Pb5SSe4 (R3m)

This crystal was built from Hg5SSe4 (R3m; itself made from Cd5STe4 by substitution) by replacing Hg by Pb.

PBEsol: plane-wave DFT (VASP), gave the structure
PET-OMat-S: machine-learned potential, relaxed for itself
SCAN: meta-GGA DFT (VASP), relaxed for itself

Computing times, on virtual CPUs of a shared server
Method | k-points | One run
PBEsol (VASP) | 7×7×7 | 2.9 min on 4 CPUs
SCAN (VASP) | 7×7×7 | 4.7 min on 16 CPUs
PET-OMat-S | n/a | under 1 s on 1 CPU
One run is the wall time to compute the 10-atom cell from scratch, at fixed geometry with those k-points, plus any analysis of its bands, orbitals and charges, which differs between methods.

The cell's proportions changed by 41% as it relaxed. A machine-learned potential finds that this structure, once disturbed, distorts and gains at least 146 meV per atom. Spin-orbit coupling is left out of the properties listed below, though the crystal holds Pb. The formation energy's elemental references include the S8 molecule. In PBEsol, the conduction edge lies off the points of symmetry and was only roughly located, which at times puts the electron mass 10% or more off. In PBEsol, the valence edge lies off the points of symmetry and was only roughly located, which at times puts the hole mass 10% or more off.

Property | Method and value
Band gap (eV) | PBEsol gives 0.54, SCAN gives 0.83
Formation energy (eV/atom) | PBEsol gives −0.319, PET-OMat-S gives −0.416
Volume per atom (Å³) | PBEsol gives 35.69, PET-OMat-S gives 38.66, SCAN gives 36.49
Harmonic-mean electron mass (m_e) | PBEsol gives 0.367
Harmonic-mean hole mass (m_e) | PBEsol gives 0.53
Highest TO phonon at Γ (cm⁻¹) | PET-OMat-S gives 203

In PBEsol the gap is indirect; the valence edge is mainly Se p. Local-orbital LDA in the program CP2K disagrees on the highest TO phonon at Γ, giving 259 cm⁻¹.

The polar vibrations of monochalcogenides of Ge, Sn or Pb are sensitive to the pseudopotential, the basis and, with a narrow gap or none, the k-mesh. Under one functional, two programs can differ on them by tens of cm⁻¹, and even on whether the cell is stable, so a difference between methods needn't come from the functional. At 0 K, local-orbital LDA in the program CP2K finds a vibration that is very soft or unstable.

The crystal is trigonal (R3m). Its primitive cell in POSCAR format:
Pb5SSe4
1.0
0 -3.5976 -2.0771
0 3.5976 -2.0771
23.8816 1.1992 2.0771
S Se Pb
1 4 5
Direct
0.9025 0.9513 0.8538
0.1065 0.5533 0.6598
0.3051 0.1525 0.4576
0.5036 0.7518 0.2554
0.7022 0.3511 0.0532
0.9931 0.9966 0.9897
0.1987 0.5994 0.7981
0.3976 0.1988 0.5964
0.5961 0.7981 0.3942
0.7946 0.3973 0.192